Computed properties of GeAlSbSe (P3m1)

GeAlSbSe was modelled from GeGaSbSe (P3m1) by replacing Ga by Al.

We optimised the atoms and lattice with plane-wave r2SCAN+D3(BJ) in our DFT code, keeping the symmetry. For comparison we relaxed it with the hybrid HSE06+D3(BJ) (our DFT code) and rVV10 (our DFT code).

Computing times, on virtual CPUs of a shared AMD EPYC server
Method | k-points | One run
r2SCAN+D3(BJ) (our DFT code) | 8×8×4 | 43 s on 1 CPU
r2SCAN+D3(BJ) (GPAW) | 8×8×4 | not given
rVV10 (our DFT code) | 8×8×4 | 27 s on 1 CPU
B3PW91 (VASP) | 4×4×2 | not given
HSE06+D3(BJ) (our DFT code) | 4×4×2 | 32 s on 1 CPU
RPA@r2SCAN (VASP) | n/a | not given
One run is the wall time to compute the 4-atom cell from scratch, at fixed geometry with those k-points, plus any analysis of its bands, orbitals and charges, which differs between methods. Semilocal runs correct the energies, forces and stresses of HSE06+D3(BJ) (our DFT code) for a coarse k-mesh, and a single run's time leaves them out. The RPA's time for a cell covers about twenty starts of its program, on the primitive cell and several k-meshes, which count as one run.

Spin-orbit coupling is left out of the properties listed below, though the crystal holds Sb. HSE06+D3(BJ) (our DFT code): In tests on layered crystals, this functional made a layer's own lattice about 1% too small, and put the layers about 3% too close. The HSE06+D3(BJ) k-mesh is coarse, which can put its gap about 0.05 eV off.

data_GeAlSbSe
_symmetry_space_group_name_H-M 'P3m1'
_symmetry_Int_Tables_number 156
_cell_length_a 3.935
_cell_length_b 3.935
_cell_length_c 8.217
_cell_angle_alpha 90
_cell_angle_beta 90
_cell_angle_gamma 120
loop_
_atom_site_label
_atom_site_fract_x
_atom_site_fract_y
_atom_site_fract_z
Al1 0 0 0.9947
Ge1 0 0 0.2905
Se1 0.6667 0.3333 0.8715
Sb1 0.3333 0.6667 0.447

Al has 1 Ge at 2.43 and 3 Se at 2.49 Å.

Property | r2SCAN+D3(BJ) | HSE06+D3(BJ) | rVV10
Band gap (eV) | 1.08 | 0.94 | 0.31
Formation energy (eV/atom) | −0.365 | −0.322 | −0.309
Volume per atom (Å³) | 27.54 | 26.02 | 28.39
Bulk modulus (GPa) | n/a | n/a | 30
Harmonic-mean electron mass (m_e) | n/a | 0.342 | 0.182
Harmonic-mean hole mass (m_e) | n/a | 0.26 | 0.22

In r2SCAN+D3(BJ) the gap is nearly direct; the valence edge is mainly Sb p and Ge p. The hybrid B3PW91 in the program VASP disagrees on the band gap, giving 1.71 eV. The cohesive energies that follow leave out zero-point motion and spin-orbit coupling. Auxiliary-field quantum Monte Carlo (AFQMC, in our DFT code with VASP) gives a cohesive energy of 3.66 ± 0.06 eV/atom at the r2SCAN+D3(BJ) geometry, while PBEsol gives 3.79, r2SCAN gives 3.52, Hartree-Fock gives 1.94 and the RPA on Hartree-Fock's orbitals gives 3.25.

At 0 K, r2SCAN+D3(BJ) finds no imaginary vibration at the zone centre. The RPA's numerical error is about 5 meV per atom in a crystal with a clear gap and 15 in one without, or at times three times that, so it doesn't resolve smaller differences. In RPA@r2SCAN (VASP), at the r2SCAN+D3(BJ) geometry, this crystal's formation energy from the elements is −0.417 eV/atom.